Relaxed structures: AuZn2Ag

In AuZn2Ag, every Ag atom was replaced by Pd or Sn. Each began in the structure of AuZn2Ag, and the atoms and the lattice relaxed within its symmetry.

AuZn2Ag (P4/mmm), relaxed in PBEsol (VASP):
{"group": "P4/mmm", "cell": {"a": 3.133, "c": 6.218}, "sites": [["Ag", "1b", 0, 0, 0.5], ["Au", "1a", 0, 0, 0], ["Zn", "2h", 0.5, 0.5, 0.2479]]}

AuZn2Ag (P4/mmm), relaxed in TM (VASP):
{"group": "P4/mmm", "cell": {"a": 3.145, "c": 6.151}, "sites": [["Ag", "1b", 0, 0, 0.5], ["Au", "1a", 0, 0, 0], ["Zn", "2h", 0.5, 0.5, 0.2472]]}

AuZn2Ag (P4/mmm), relaxed in LDA (SIESTA):
{"group": "P4/mmm", "cell": {"a": 3.091, "c": 6.14}, "sites": [["Ag", "1b", 0, 0, 0.5], ["Au", "1a", 0, 0, 0], ["Zn", "2h", 0.5, 0.5, 0.2505]]}

AuZn2Pd (P4/mmm), relaxed in PBEsol (VASP):
{"group": "P4/mmm", "cell": {"a": 3.076, "c": 6.14}, "sites": [["Au", "1a", 0, 0, 0], ["Pd", "1b", 0, 0, 0.5], ["Zn", "2h", 0.5, 0.5, 0.2629]]}

AuZn2Pd (P4/mmm), relaxed in TM (VASP):
{"group": "P4/mmm", "cell": {"a": 3.097, "c": 6.063}, "sites": [["Au", "1a", 0, 0, 0], ["Pd", "1b", 0, 0, 0.5], ["Zn", "2h", 0.5, 0.5, 0.264]]}

AuZn2Sn (P4/mmm), unstable to distortion according to a learned potential, relaxed in r2SCAN (GPAW):
{"group": "P4/mmm", "cell": {"a": 3.17, "c": 7.423}, "sites": [["Au", "1a", 0, 0, 0], ["Sn", "1b", 0, 0, 0.5], ["Zn", "2h", 0.5, 0.5, 0.2087]]}

AuZn2Sn (P4/mmm), unstable to distortion according to a learned potential, relaxed in LDA (SIESTA):
{"group": "P4/mmm", "cell": {"a": 3.145, "c": 7.068}, "sites": [["Au", "1a", 0, 0, 0], ["Sn", "1b", 0, 0, 0.5], ["Zn", "2h", 0.5, 0.5, 0.2085]]}

AuZn2Sn (P4/mmm), held on the lattice of AuZn2Ag, relaxed in PBEsol (VASP):
{"group": "P4/mmm", "cell": {"a": 3.133, "c": 6.218}, "sites": [["Au", "1a", 0, 0, 0], ["Sn", "1b", 0, 0, 0.5], ["Zn", "2h", 0.5, 0.5, 0.2211]]}

AuZn2Sn (P4/mmm), held on the lattice of AuZn2Ag, relaxed in TM (VASP):
{"group": "P4/mmm", "cell": {"a": 3.132, "c": 6.217}, "sites": [["Au", "1a", 0, 0, 0], ["Sn", "1b", 0, 0, 0.5], ["Zn", "2h", 0.5, 0.5, 0.2233]]}
